Crystal record: CoRhPt2Cu2 (Pmm2)

This crystal was modelled from CoNiCu (Imm2; itself made from Cu by substitution) by making a 1 + 1 superlattice of Co and Rh (001) planes (on the ordered crystal's own axes), then replacing Ni by Pt.

We optimised the atoms and lattice with plane-wave PBEsol in VASP, keeping the symmetry. For comparison we relaxed it with the machine-learned potential PET-OMat-S.

Computing times, on virtual CPUs of a shared server
Method | k-points | One run
PBEsol (VASP) | 14×10×5 | 4 min on 6 CPUs
PET-OMat-S | n/a | under 1 s on 1 CPU
One run is the wall time to compute the 6-atom cell from scratch, at fixed geometry with those k-points, plus any analysis of its bands, orbitals and charges, which differs between methods.

The density of states is a broadened average over interpolated bands, and can be 20% or more from the value at the Fermi level itself. The spins were started parallel, and another order may lie lower.

The crystal is orthorhombic (Pmm2). Its primitive cell in extended XYZ format, in Å:
6
Lattice="2.6766 0 0 0 3.6733 0 0 0 7.9198" pbc="T T T"
Rh 1.338 1.837 1.296
Co 0 0 5.277
Pt 0 0 2.72
Pt 1.338 1.837 6.53
Cu 0 0 7.899
Cu 1.338 1.837 3.997

Property | Method and value
Formation energy (eV/atom) | PBEsol gives 0.001, PET-OMat-S gives −0.018
Spin moment per atom (μB) | PBEsol gives 0.51
Volume per atom (Å³) | PBEsol gives 12.98, PET-OMat-S gives 13.51
Bulk modulus (GPa) | PET-OMat-S gives 191
Density of states at E_F (states/eV per atom) | PBEsol gives 1.17

It has no band gap in PBEsol, and the states at the Fermi level are mainly Co d, Rh d and Pt d.

At 0 K, PET-OMat-S finds no imaginary vibration in a supercell of 48 atoms.